Relaxed structures: SrAgAsO4

In SrAgAsO4, a fraction x of the As atoms was replaced by P. Every composition used one cell of 14 atoms with 2 of these sites, and the atoms and the lattice relaxed.

SrAgAsO4 (Cmcm), relaxed in r2SCAN+D4 (our DFT code):
{"group": "Cmcm", "cell": {"a": 6.073, "b": 9.638, "c": 7.188}, "sites": [["Ag", "4c", 0, 0.314, 0.75], ["As", "4c", 0, 0.3533, 0.25], ["O", "8f", 0, 0.2521, 0.059], ["O", "8g", 0.2236, 0.4597, 0.25], ["Sr", "4a", 0, 0, 0]]}

SrAgAsO4 (Cmcm), relaxed in WC (SIESTA):
{"group": "Cmcm", "cell": {"a": 6.057, "b": 9.66, "c": 7.223}, "sites": [["Ag", "4c", 0, 0.3161, 0.75], ["As", "4c", 0, 0.3537, 0.25], ["O", "8f", 0, 0.2508, 0.0548], ["O", "8g", 0.2269, 0.4652, 0.25], ["Sr", "4a", 0, 0, 0]]}

Sr2Ag2AsPO8 (Amm2), relaxed in r2SCAN+D4 (our DFT code):
{"group": "Amm2", "cell": {"a": 7.157, "b": 5.957, "c": 9.502}, "sites": [["Ag", "2a", 0, 0, 0.6847], ["Ag", "2b", 0.5, 0, 0.3133], ["As", "2b", 0.5, 0, 0.6477], ["O", "4c", 0.1756, 0, 0.2587], ["O", "4c", 0.3081, 0, 0.7493], ["O", "4d", 0, 0.2104, 0.4498], ["O", "4e", 0.5, 0.2278, 0.54], ["P", "2a", 0, 0, 0.3525], ["Sr", "4c", 0.2433, 0, 0.003]]}

SrAgPO4 (Cmcm), relaxed in r2SCAN (our DFT code):
{"group": "Cmcm", "cell": {"a": 5.867, "b": 9.416, "c": 7.14}, "sites": [["Ag", "4c", 0, 0.3149, 0.75], ["O", "8f", 0, 0.2569, 0.0739], ["O", "8g", 0.2137, 0.4491, 0.25], ["P", "4c", 0, 0.3509, 0.25], ["Sr", "4a", 0, 0, 0]]}

SrAgPO4 (Cmcm), relaxed in r2SCAN+D4 (our DFT code):
{"group": "Cmcm", "cell": {"a": 5.842, "b": 9.381, "c": 7.118}, "sites": [["Ag", "4c", 0, 0.3143, 0.75], ["O", "8f", 0, 0.2571, 0.0734], ["O", "8g", 0.2142, 0.4498, 0.25], ["P", "4c", 0, 0.3513, 0.25], ["Sr", "4a", 0, 0, 0]]}

SrAgPO4 (Cmcm), relaxed in WC (SIESTA):
{"group": "Cmcm", "cell": {"a": 5.737, "b": 9.304, "c": 7.22}, "sites": [["Ag", "4c", 0, 0.3108, 0.75], ["O", "8f", 0, 0.2574, 0.0726], ["O", "8g", 0.2201, 0.4541, 0.25], ["P", "4c", 0, 0.3522, 0.25], ["Sr", "4a", 0, 0, 0]]}
